Relaxed structures: In2GaPBi2

Shear strain was applied to In2GaPBi2 between [001] and [110]. The strain is the decrease of the right angle between them, in hundredths of a radian. Indices refer to the conventional cell of the ordered crystal (I-4m2). Only the atoms relaxed in the strained cells.

In2GaPBi2 (I-4m2), +1.2% shear strain between [001] and [110], relaxed in r2SCAN (VASP):
{"group": "C2", "cell": {"a": 6.313, "b": 6.313, "c": 10.029, "beta": 107.66}, "sites": [["Bi", "4c", 0.1666, 0.7517, 0.8347], ["Ga", "2a", 0, 0.4993, 0], ["In", "4c", 0.1788, 0.9989, 0.3548], ["P", "2b", 0, 0.2495, 0.5]]}

In2GaPBi2 (I-4m2), +1.2% shear strain between [001] and [110], relaxed in PBEsol (VASP):
{"group": "C2", "cell": {"a": 6.283, "b": 6.282, "c": 9.998, "beta": 107.62}, "sites": [["Bi", "4c", 0.1661, 0.7518, 0.8344], ["Ga", "2a", 0, 0.4986, 0], ["In", "4c", 0.1794, 0.9991, 0.3555], ["P", "2b", 0, 0.2496, 0.5]]}

In2GaPBi2 (I-4m2), +1.2% shear strain between [001] and [110], relaxed in LDA (CP2K):
{"group": "C2", "cell": {"a": 6.227, "b": 6.227, "c": 9.87, "beta": 107.7}, "sites": [["Bi", "4c", 0.1663, 0.7516, 0.8347], ["Ga", "2a", 0, 0.4985, 0], ["In", "4c", 0.1784, 0.9992, 0.3543], ["P", "2b", 0, 0.25, 0.5]]}

In2GaPBi2 (I-4m2), +2.4% shear strain between [001] and [110], relaxed in r2SCAN (VASP):
{"group": "C2", "cell": {"a": 6.314, "b": 6.313, "c": 9.993, "beta": 107.03}, "sites": [["Bi", "4c", 0.1664, 0.7534, 0.8347], ["Ga", "2a", 0, 0.4991, 0], ["In", "4c", 0.18, 0.9976, 0.3548], ["P", "2b", 0, 0.249, 0.5]]}

In2GaPBi2 (I-4m2), +2.4% shear strain between [001] and [110], relaxed in PBEsol (VASP):
{"group": "C2", "cell": {"a": 6.283, "b": 6.282, "c": 9.963, "beta": 107.0}, "sites": [["Bi", "4c", 0.1648, 0.7536, 0.8344], ["Ga", "2a", 0, 0.4971, 0], ["In", "4c", 0.1811, 0.9983, 0.3555], ["P", "2b", 0, 0.2492, 0.5]]}

In2GaPBi2 (I-4m2), +2.4% shear strain between [001] and [110], relaxed in LDA (CP2K):
{"group": "C2", "cell": {"a": 6.227, "b": 6.227, "c": 9.835, "beta": 107.08}, "sites": [["Bi", "4c", 0.1656, 0.7532, 0.8347], ["Ga", "2a", 0, 0.4975, 0], ["In", "4c", 0.1796, 0.9982, 0.3543], ["P", "2b", 0, 0.2498, 0.5]]}

In2GaPBi2 (I-4m2), +3.6% shear strain between [001] and [110], relaxed in r2SCAN (VASP):
{"group": "C2", "cell": {"a": 6.314, "b": 6.313, "c": 9.958, "beta": 106.41}, "sites": [["Bi", "4c", 0.1657, 0.755, 0.8347], ["Ga", "2a", 0, 0.4982, 0], ["In", "4c", 0.1813, 0.9966, 0.3548], ["P", "2b", 0, 0.2486, 0.5]]}

In2GaPBi2 (I-4m2), +3.6% shear strain between [001] and [110], relaxed in PBEsol (VASP):
{"group": "C2", "cell": {"a": 6.283, "b": 6.282, "c": 9.928, "beta": 106.37}, "sites": [["Bi", "4c", 0.1633, 0.7555, 0.8345], ["Ga", "2a", 0, 0.4954, 0], ["In", "4c", 0.1831, 0.9975, 0.3556], ["P", "2b", 0, 0.2486, 0.5]]}

In2GaPBi2 (I-4m2), +3.6% shear strain between [001] and [110], relaxed in LDA (CP2K):
{"group": "C2", "cell": {"a": 6.228, "b": 6.227, "c": 9.8, "beta": 106.45}, "sites": [["Bi", "4c", 0.1649, 0.7548, 0.8348], ["Ga", "2a", 0, 0.4965, 0], ["In", "4c", 0.1809, 0.9972, 0.3543], ["P", "2b", 0, 0.2495, 0.5]]}
